Relaxed structures: Sr2ZrTiO6

Hydrostatic pressure was applied to Sr2ZrTiO6. The atoms and the lattice relaxed at each pressure.

Sr2ZrTiO6 (Pmm2), at 2 GPa, relaxed in r2SCAN (VASP):
{"group": "Pmm2", "cell": {"a": 4.028, "b": 7.974, "c": 4.087}, "sites": [["O", "1a", 0, 0, 0.4358], ["O", "1b", 0, 0.5, 0.4421], ["O", "1c", 0.5, 0, 0.9631], ["O", "1d", 0.5, 0.5, 0.9295], ["O", "2g", 0, 0.2619, 0.9487], ["Sr", "2h", 0.5, 0.2626, 0.3969], ["Ti", "1b", 0, 0.5, 0.8933], ["Zr", "1a", 0, 0, 0.925]]}

Sr2ZrTiO6 (Pmm2), at 2 GPa, relaxed in PBEsol (VASP):
{"group": "Pmm2", "cell": {"a": 3.999, "b": 7.93, "c": 4.09}, "sites": [["O", "1a", 0, 0, 0.4381], ["O", "1b", 0, 0.5, 0.4411], ["O", "1c", 0.5, 0, 0.9798], ["O", "1d", 0.5, 0.5, 0.9291], ["O", "2g", 0, 0.2619, 0.9533], ["Sr", "2h", 0.5, 0.263, 0.3867], ["Ti", "1b", 0, 0.5, 0.8885], ["Zr", "1a", 0, 0, 0.9233]]}

Sr2ZrTiO6 (Pmm2), at 4 GPa, relaxed in r2SCAN (VASP):
{"group": "Pmm2", "cell": {"a": 4.014, "b": 7.95, "c": 4.064}, "sites": [["O", "1a", 0, 0, 0.4351], ["O", "1b", 0, 0.5, 0.4397], ["O", "1c", 0.5, 0, 0.9627], ["O", "1d", 0.5, 0.5, 0.9284], ["O", "2g", 0, 0.2618, 0.9472], ["Sr", "2h", 0.5, 0.2625, 0.4], ["Ti", "1b", 0, 0.5, 0.8948], ["Zr", "1a", 0, 0, 0.9252]]}

Sr2ZrTiO6 (Pmm2), at 4 GPa, relaxed in PBEsol (VASP):
{"group": "Pmm2", "cell": {"a": 3.985, "b": 7.906, "c": 4.066}, "sites": [["O", "1a", 0, 0, 0.4373], ["O", "1b", 0, 0.5, 0.4383], ["O", "1c", 0.5, 0, 0.9802], ["O", "1d", 0.5, 0.5, 0.9276], ["O", "2g", 0, 0.2618, 0.9515], ["Sr", "2h", 0.5, 0.2629, 0.3902], ["Ti", "1b", 0, 0.5, 0.8896], ["Zr", "1a", 0, 0, 0.9235]]}

Sr2ZrTiO6 (Pmm2), at 6 GPa, relaxed in r2SCAN (VASP):
{"group": "Pmm2", "cell": {"a": 4.0, "b": 7.926, "c": 4.043}, "sites": [["O", "1a", 0, 0, 0.4344], ["O", "1b", 0, 0.5, 0.4375], ["O", "1c", 0.5, 0, 0.9615], ["O", "1d", 0.5, 0.5, 0.9276], ["O", "2g", 0, 0.2617, 0.9457], ["Sr", "2h", 0.5, 0.2624, 0.4028], ["Ti", "1b", 0, 0.5, 0.8966], ["Zr", "1a", 0, 0, 0.9254]]}

Sr2ZrTiO6 (Pmm2), at 8 GPa, relaxed in r2SCAN (VASP):
{"group": "Pmm2", "cell": {"a": 3.987, "b": 7.904, "c": 4.025}, "sites": [["O", "1a", 0, 0, 0.434], ["O", "1b", 0, 0.5, 0.4356], ["O", "1c", 0.5, 0, 0.962], ["O", "1d", 0.5, 0.5, 0.9269], ["O", "2g", 0, 0.2616, 0.9443], ["Sr", "2h", 0.5, 0.2623, 0.4048], ["Ti", "1b", 0, 0.5, 0.898], ["Zr", "1a", 0, 0, 0.9253]]}

Sr2ZrTiO6 (Pmm2), at 8 GPa, relaxed in PBEsol (VASP):
{"group": "Pmm2", "cell": {"a": 3.955, "b": 7.86, "c": 4.027}, "sites": [["O", "1a", 0, 0, 0.4362], ["O", "1b", 0, 0.5, 0.4337], ["O", "1c", 0.5, 0, 0.9831], ["O", "1d", 0.5, 0.5, 0.9253], ["O", "2g", 0, 0.2616, 0.9484], ["Sr", "2h", 0.5, 0.2628, 0.3952], ["Ti", "1b", 0, 0.5, 0.8913], ["Zr", "1a", 0, 0, 0.9232]]}
